Relaxed structures: MnS2

One point defect at a time was put into MnS2: S vacancy; Mn vacancy. The perfect cell has 24 atoms. Its lattice was held, and the atoms relaxed.

A neutral S vacancy in MnS2 (Pa-3), 24-atom cell, spin-polarized, relaxed in PBEsol (VASP):
{"group": "R3", "cell": {"a": 7.689, "c": 18.835}, "sites": [["Mn", "3a", 0, 0, 0.498], ["Mn", "3a", 0, 0, 0.9996], ["Mn", "9b", 0.166, 0.3354, 0.8347], ["Mn", "9b", 0.1699, 0.3451, 0.3329], ["S", "3a", 0, 0, 0.1978], ["S", "3a", 0, 0, 0.6876], ["S", "3a", 0, 0, 0.8135], ["S", "9b", 0.006, 0.2497, 0.0627], ["S", "9b", 0.0095, 0.2483, 0.5619], ["S", "9b", 0.0841, 0.6696, 0.6046], ["S", "9b", 0.0926, 0.6739, 0.1012]]}

A neutral Mn vacancy in MnS2 (Pa-3), 24-atom cell, spin-polarized, relaxed in PBEsol (VASP):
{"group": "R-3", "cell": {"a": 7.689, "c": 18.835}, "sites": [["Mn", "3a", 0, 0, 0], ["Mn", "9d", 0, 0.5, 0.5], ["Mn", "9e", 0, 0.5, 0], ["S", "6c", 0, 0, 0.1903], ["S", "6c", 0, 0, 0.3099], ["S", "18f", 0.0069, 0.2634, 0.5654], ["S", "18f", 0.0173, 0.26, 0.0643]]}
